Relaxed structures: Cu7Zn

Biaxial strain was applied to Cu7Zn in the (001) plane. Positive strain is tensile. Indices refer to the conventional cell of the ordered crystal (P2/m). On the cubic axes of the simpler crystal in which Zn and Cu aren't told apart, (001) is of the type {111}. The atoms and the rest of the lattice relaxed, so that the only stress is the imposed one.

Cu7Zn (P2/m), -0.8% biaxial strain in the (001) plane, relaxed in PBE (VASP):
{"group": "P2/m", "cell": {"a": 4.43, "b": 2.581, "c": 8.616, "beta": 100.07}, "sites": [["Cu", "1b", 0, 0.5, 0], ["Cu", "1c", 0, 0, 0.5], ["Cu", "1h", 0.5, 0.5, 0.5], ["Cu", "2m", 0.2492, 0, 0.2522], ["Cu", "2n", 0.2483, 0.5, 0.7468], ["Zn", "1d", 0.5, 0, 0]]}

Cu7Zn (P2/m), +0.8% biaxial strain in the (001) plane, relaxed in PBE (VASP):
{"group": "P2/m", "cell": {"a": 4.502, "b": 2.623, "c": 8.528, "beta": 100.38}, "sites": [["Cu", "1b", 0, 0.5, 0], ["Cu", "1c", 0, 0, 0.5], ["Cu", "1h", 0.5, 0.5, 0.5], ["Cu", "2m", 0.2493, 0, 0.2522], ["Cu", "2n", 0.2477, 0.5, 0.7469], ["Zn", "1d", 0.5, 0, 0]]}

Cu7Zn (P2/m), +1.6% biaxial strain in the (001) plane, relaxed in PBE (VASP):
{"group": "P2/m", "cell": {"a": 4.537, "b": 2.644, "c": 8.486, "beta": 100.53}, "sites": [["Cu", "1b", 0, 0.5, 0], ["Cu", "1c", 0, 0, 0.5], ["Cu", "1h", 0.5, 0.5, 0.5], ["Cu", "2m", 0.2493, 0, 0.2521], ["Cu", "2n", 0.2476, 0.5, 0.747], ["Zn", "1d", 0.5, 0, 0]]}

Cu7Zn (P2/m), +1.6% biaxial strain in the (001) plane, other dimensions held, relaxed in PBE (VASP):
{"group": "P2/m", "cell": {"a": 4.537, "b": 2.644, "c": 8.576, "beta": 100.39}, "sites": [["Cu", "1b", 0, 0.5, 0], ["Cu", "1c", 0, 0, 0.5], ["Cu", "1h", 0.5, 0.5, 0.5], ["Cu", "2m", 0.2495, 0, 0.2522], ["Cu", "2n", 0.2474, 0.5, 0.7468], ["Zn", "1d", 0.5, 0, 0]]}
